Relaxed structures: Hf3P

Films of Hf3P with (010) faces were cut to different thicknesses. Each has the bulk's composition, and bare surfaces. The in-plane lattice was held at the bulk's, and all atoms relaxed.

The (010) surface of Hf3P (Cmcm), 5.1 Å film, relaxed in r2SCAN:
8
Lattice="8.4258 0 0 0 3.5031 0 0 0 16.8483" pbc="T T F"
Hf 6.319 0 6.608
Hf 0.331 1.752 7.254
Hf 3.882 1.752 7.254
P 2.106 0 8.292
P 6.319 1.752 8.556
Hf 4.544 0 9.594
Hf 8.094 0 9.594
Hf 2.106 1.752 10.241

The (010) surface of Hf3P (Cmcm), 5.1 Å film, relaxed in PBEsol:
8
Lattice="8.3144 0 0 0 3.5001 0 0 0 16.8483" pbc="T T F"
Hf 6.236 0 6.63
Hf 0.351 1.75 7.259
Hf 3.807 1.75 7.259
P 2.079 0 8.321
P 6.236 1.75 8.527
Hf 4.508 0 9.59
Hf 7.964 0 9.59
Hf 2.079 1.75 10.219

The (010) surface of Hf3P (Cmcm), 10.2 Å film, relaxed in r2SCAN:
16
Lattice="8.4258 0 0 0 3.5031 0 0 0 21.9674" pbc="T T F"
Hf 6.319 0 6.583
Hf 0.353 1.752 7.205
Hf 3.86 1.752 7.205
P 2.106 0 8.288
P 6.319 1.752 8.571
Hf 4.588 0 9.536
Hf 8.051 0 9.536
Hf 2.106 1.752 10.376
Hf 6.319 1.752 11.592
Hf 0.375 0 12.432
Hf 3.838 0 12.432
P 2.106 1.752 13.397
P 6.319 0 13.68
Hf 4.566 1.752 14.763
Hf 8.073 1.752 14.763
Hf 2.106 0 15.384

The (010) surface of Hf3P (Cmcm), 10.2 Å film, relaxed in PBEsol:
16
Lattice="8.3144 0 0 0 3.5001 0 0 0 21.9674" pbc="T T F"
Hf 6.236 0 6.641
Hf 0.368 1.75 7.234
Hf 3.79 1.75 7.234
P 2.079 0 8.353
P 6.236 1.75 8.592
Hf 4.532 0 9.547
Hf 7.939 0 9.547
Hf 2.079 1.75 10.403
Hf 6.236 1.75 11.564
Hf 0.375 0 12.42
Hf 3.782 0 12.42
P 2.079 1.75 13.375
P 6.236 0 13.614
Hf 4.525 1.75 14.733
Hf 7.947 1.75 14.733
Hf 2.079 0 15.326

The (010) surface of Hf3P (Cmcm), 15.4 Å film, relaxed in r2SCAN:
24
Lattice="8.4258 0 0 0 3.5031 0 0 0 27.0864" pbc="T T F"
Hf 6.319 0 6.553
Hf 0.345 1.752 7.174
Hf 3.868 1.752 7.174
P 2.106 0 8.236
P 6.319 1.752 8.541
Hf 4.587 0 9.509
Hf 8.052 0 9.509
Hf 2.106 1.752 10.323
Hf 6.319 1.752 11.61
Hf 0.37 0 12.383
Hf 3.843 0 12.383
P 2.106 1.752 13.356
P 6.319 0 13.731
Hf 4.583 1.752 14.704
Hf 8.056 1.752 14.704
Hf 2.106 0 15.476
Hf 6.319 0 16.764
Hf 0.374 1.752 17.578
Hf 3.839 1.752 17.578
P 2.106 0 18.546
P 6.319 1.752 18.85
Hf 4.557 0 19.912
Hf 8.081 0 19.912
Hf 2.106 1.752 20.534

The (010) surface of Hf3P (Cmcm), 15.4 Å film, relaxed in PBEsol:
24
Lattice="8.3144 0 0 0 3.5001 0 0 0 27.0864" pbc="T T F"
Hf 6.236 0 6.649
Hf 0.363 1.75 7.232
Hf 3.795 1.75 7.232
P 2.079 0 8.339
P 6.236 1.75 8.597
Hf 4.53 0 9.552
Hf 7.942 0 9.552
Hf 2.079 1.75 10.383
Hf 6.236 1.75 11.612
Hf 0.364 0 12.397
Hf 3.793 0 12.397
P 2.079 1.75 13.369
P 6.236 0 13.717
Hf 4.521 1.75 14.689
Hf 7.95 1.75 14.689
Hf 2.079 0 15.474
Hf 6.236 0 16.704
Hf 0.373 1.75 17.534
Hf 3.785 1.75 17.534
P 2.079 0 18.49
P 6.236 1.75 18.747
Hf 4.52 0 19.854
Hf 7.952 0 19.854
Hf 2.079 1.75 20.437
